Relaxed structures: Co2GeS2Se

Films of Co2GeS2Se with (001) faces were cut to different thicknesses. Each has the bulk's composition, and bare surfaces. The in-plane lattice was held at the bulk's, and all atoms relaxed.

Co2GeS2Se (P21), relaxed in PBEsol (Quantum ESPRESSO):
{"group": "P2_1", "cell": {"a": 5.514, "b": 5.511, "c": 5.524, "beta": 91.52}, "sites": [["Co", "2a", 0.0154, 0.4876, 0.2374], ["Co", "2a", 0.4899, 0.5123, 0.7399], ["Ge", "2a", 0.1203, 0.8764, 0.377], ["S", "2a", 0.1192, 0.6214, 0.8726], ["S", "2a", 0.372, 0.3794, 0.3729], ["Se", "2a", 0.3708, 0.1229, 0.8679]]}

The (001) surface of Co2GeS2Se (P21), 5.5 Å film, relaxed in PBEsol (Quantum ESPRESSO):
12
Lattice="5.5109 0 0 0 5.5137 0 0 0 17.1194" pbc="T T F"
Se 1.975 3.904 6.605
S 4.694 5.063 6.566
Ge 0.704 0.965 7.535
Co 5.502 3.233 7.488
Co 2.891 0.245 7.583
S 3.522 2.301 7.669
S 0.766 3.069 9.45
Co 0.136 5.125 9.537
Co 2.747 2.137 9.631
Ge 3.459 4.405 9.585
Se 4.731 1.466 10.514
S 1.938 0.307 10.554

The (001) surface of Co2GeS2Se (P21), 11.1 Å film, relaxed in PBEsol (Quantum ESPRESSO):
24
Lattice="5.5109 0 0 0 5.5137 0 0 0 22.6476" pbc="T T F"
S 4.74 4.902 6.432
Se 1.93 3.626 6.547
Co 2.838 0.112 7.189
Co 5.443 2.982 7.422
Ge 0.627 0.67 7.809
S 3.41 2.119 7.788
Ge 3.498 4.773 9.246
S 0.74 3.378 9.31
Co 2.717 2.613 9.887
Co 0.119 5.345 10.009
S 2.135 0.543 10.612
Se 4.868 1.934 10.594
S 4.891 4.682 12.035
Se 2.113 3.291 12.053
Co 2.874 5.394 12.639
Co 5.473 2.612 12.761
S 3.495 1.847 13.338
Ge 0.743 0.453 13.402
Ge 3.382 4.556 14.839
S 0.655 3.106 14.86
Co 2.688 2.243 15.225
Co 0.082 5.113 15.459
Se 4.685 1.599 16.101
S 1.985 0.323 16.216

The (001) surface of Co2GeS2Se (P21), 16.6 Å film, relaxed in PBEsol (Quantum ESPRESSO):
36
Lattice="5.5109 0 0 0 5.5137 0 0 0 28.1757" pbc="T T F"
S 4.724 4.898 6.427
Se 1.916 3.622 6.554
Co 2.823 0.111 7.192
Co 5.426 2.981 7.431
Ge 0.609 0.666 7.805
S 3.395 2.118 7.799
Ge 3.48 4.772 9.248
S 0.723 3.379 9.315
Co 2.704 2.611 9.905
Co 0.102 5.346 9.997
S 2.113 0.546 10.611
Se 4.857 1.936 10.609
S 4.88 4.699 12.027
Se 2.106 3.304 12.067
Co 2.857 5.418 12.623
Co 5.469 2.631 12.774
Ge 0.715 0.465 13.41
S 3.454 1.853 13.382
S 0.699 3.228 14.794
Ge 3.471 4.616 14.765
Co 2.714 2.45 15.401
Co 0.102 5.176 15.553
S 2.124 0.382 16.149
Se 4.861 1.777 16.109
Se 2.102 3.145 17.567
S 4.868 4.535 17.565
Co 2.857 5.249 18.178
Co 5.46 2.47 18.271
Ge 0.724 0.309 18.928
S 3.478 1.702 18.86
S 0.639 2.963 20.377
Ge 3.365 4.415 20.371
Co 2.671 2.1 20.744
Co 0.068 4.97 20.984
Se 4.671 1.459 21.622
S 1.968 0.183 21.749
